Crystal record: NbW3Al2N6 (R3)

The starting structure is that of WN (P6_3mc), with 1/3 of the W replaced by Al and 1/6 of the W replaced by Nb in one ordered arrangement.

Method
The geometry is from r2SCAN (our DFT code, 500 eV cutoff) under symmetry constraints. Values from PBEsol (our DFT code), the machine-learned potential MACE-MPA-0 and the hybrid HSE06 (our DFT code) follow a separate relaxation.

Computing times, on virtual CPUs of a shared AMD EPYC server
Method | k-points | One run
r2SCAN (our DFT code) | 7×7×7 | 93 s on 1 CPU
r2SCAN (VASP) | 7×7×7 | not given
PBEsol (our DFT code) | 7×7×7 | 58 s on 1 CPU
MGGAC (VASP) | 7×7×7 | not given
r2SCAN+SOC (our DFT code) | 7×7×7 | 2 min on 2 CPUs
HSE06 (our DFT code) | 7×7×7 | 1.7 min on 6 CPUs
MACE-MPA-0 | n/a | under 1 s on 1 CPU
PBEsol+DMFT (w2dynamics) | 8×8×8 | not given
One run is the wall time to compute the 12-atom cell from scratch, at fixed geometry with those k-points, plus any analysis of its bands, orbitals and charges, which differs between methods. DMFT's k-points and times are for primitive cells, which can have fewer atoms, and one run covers its bands and all the iterations of its loop.

HSE06 tends to make a metal's bands too wide and its moments too large, so a GGA is often nearer to measurement. The density of states is a broadened average over interpolated bands, and can be 20% or more from the value at the Fermi level itself.

Structure
The crystal is trigonal (R3). Its primitive cell in extended XYZ format, in Å:
12
Lattice="-5.2256 0 0 -2.6128 4.5255 0 2.6128 -1.5085 -5.8453" pbc="T T T"
N 0 0 -5.615
N -1.663 3.165 -3.02
N -5.226 3.017 -5.588
N -4.522 1.503 -3.02
N -2.613 1.509 -5.456
N -1.653 -0.142 -3.02
Al 0 0 -3.781
Al -5.226 3.017 -3.756
Nb -2.613 1.509 -3.4
W -1.713 3.022 -0.933
W -4.373 1.531 -0.933
W -1.752 -0.027 -0.933

Stability
At 0 K, PBEsol finds no imaginary vibration at the zone centre, though MACE-MPA-0 finds it unstable, with imaginary vibration at the zone centre (down to 51i cm⁻¹).

Properties
Property | r2SCAN | PBEsol | MACE-MPA-0 | HSE06
Formation energy (eV/atom) | −0.670 | −0.638 | −0.594 | −0.537
Bulk modulus (GPa) | n/a | 259 | n/a | 273
Density of states within 0.4 eV of E_F (states/eV per atom) | 0.38 | 0.41 | n/a | 0.26
Shear modulus (GPa) | n/a | 47 | n/a | 60